Relaxed structures: In3Al2P3As2

In In3Al2P3As2, every In atom was replaced by Ga or Sb. Each began in the structure of In3Al2P3As2, and the atoms and the lattice relaxed within its symmetry.

In3Al2P3As2 (R3m), relaxed in r2SCAN (VASP):
{"group": "R3m", "cell": {"a": 4.106, "c": 50.463}, "sites": [["Al", "3a", 0, 0, 0.6014], ["Al", "3a", 0, 0, 0.999], ["As", "3a", 0, 0, 0.1517], ["As", "3a", 0, 0, 0.9502], ["In", "3a", 0, 0, 0.2037], ["In", "3a", 0, 0, 0.3968], ["In", "3a", 0, 0, 0.7984], ["P", "3a", 0, 0, 0.3459], ["P", "3a", 0, 0, 0.5547], ["P", "3a", 0, 0, 0.748]]}

In3Al2P3As2 (R3m), relaxed in PBEsol (Quantum ESPRESSO):
{"group": "R3m", "cell": {"a": 4.095, "c": 50.284}, "sites": [["Al", "3a", 0, 0, 0.0007], ["Al", "3a", 0, 0, 0.3986], ["As", "3a", 0, 0, 0.0497], ["As", "3a", 0, 0, 0.8483], ["In", "3a", 0, 0, 0.2018], ["In", "3a", 0, 0, 0.6031], ["In", "3a", 0, 0, 0.7963], ["P", "3a", 0, 0, 0.2521], ["P", "3a", 0, 0, 0.4454], ["P", "3a", 0, 0, 0.654]]}

Ga3Al2P3As2 (R3m), relaxed in r2SCAN (VASP):
{"group": "R3m", "cell": {"a": 3.919, "c": 48.026}, "sites": [["Al", "3a", 0, 0, 0.4008], ["Al", "3a", 0, 0, 0.9984], ["As", "3a", 0, 0, 0.0495], ["As", "3a", 0, 0, 0.8504], ["Ga", "3a", 0, 0, 0.2016], ["Ga", "3a", 0, 0, 0.5999], ["Ga", "3a", 0, 0, 0.7993], ["P", "3a", 0, 0, 0.2507], ["P", "3a", 0, 0, 0.4501], ["P", "3a", 0, 0, 0.6493]]}

Ga3Al2P3As2 (R3m), relaxed in PBEsol (Quantum ESPRESSO):
{"group": "R3m", "cell": {"a": 3.914, "c": 47.974}, "sites": [["Al", "3a", 0, 0, 0.0017], ["Al", "3a", 0, 0, 0.599], ["As", "3a", 0, 0, 0.1496], ["As", "3a", 0, 0, 0.9505], ["Ga", "3a", 0, 0, 0.2006], ["Ga", "3a", 0, 0, 0.4002], ["Ga", "3a", 0, 0, 0.7984], ["P", "3a", 0, 0, 0.3508], ["P", "3a", 0, 0, 0.5498], ["P", "3a", 0, 0, 0.7493]]}

Sb3Al2P3As2 (R3m), unstable to distortion according to a learned potential, relaxed in PBEsol (Quantum ESPRESSO):
{"group": "R3m", "cell": {"a": 3.879, "c": 60.864}, "sites": [["Al", "3a", 0, 0, 0.0057], ["Al", "3a", 0, 0, 0.3941], ["As", "3a", 0, 0, 0.0469], ["As", "3a", 0, 0, 0.8469], ["P", "3a", 0, 0, 0.2559], ["P", "3a", 0, 0, 0.4337], ["P", "3a", 0, 0, 0.6607], ["Sb", "3a", 0, 0, 0.2049], ["Sb", "3a", 0, 0, 0.6121], ["Sb", "3a", 0, 0, 0.7889]]}

Ga3Al2P3As2 (R3m), held on the lattice of In3Al2P3As2, relaxed in r2SCAN (VASP):
{"group": "R3m", "cell": {"a": 4.106, "c": 50.461}, "sites": [["Al", "3a", 0, 0, 0.4007], ["Al", "3a", 0, 0, 0.9985], ["As", "3a", 0, 0, 0.0497], ["As", "3a", 0, 0, 0.8505], ["Ga", "3a", 0, 0, 0.2015], ["Ga", "3a", 0, 0, 0.6001], ["Ga", "3a", 0, 0, 0.7993], ["P", "3a", 0, 0, 0.2506], ["P", "3a", 0, 0, 0.4498], ["P", "3a", 0, 0, 0.6494]]}

Ga3Al2P3As2 (R3m), held on the lattice of In3Al2P3As2, relaxed in PBEsol (Quantum ESPRESSO):
{"group": "R3m", "cell": {"a": 4.095, "c": 50.28}, "sites": [["Al", "3a", 0, 0, 0.4008], ["Al", "3a", 0, 0, 0.9984], ["As", "3a", 0, 0, 0.0496], ["As", "3a", 0, 0, 0.8505], ["Ga", "3a", 0, 0, 0.2016], ["Ga", "3a", 0, 0, 0.6], ["Ga", "3a", 0, 0, 0.7993], ["P", "3a", 0, 0, 0.2506], ["P", "3a", 0, 0, 0.4499], ["P", "3a", 0, 0, 0.6492]]}
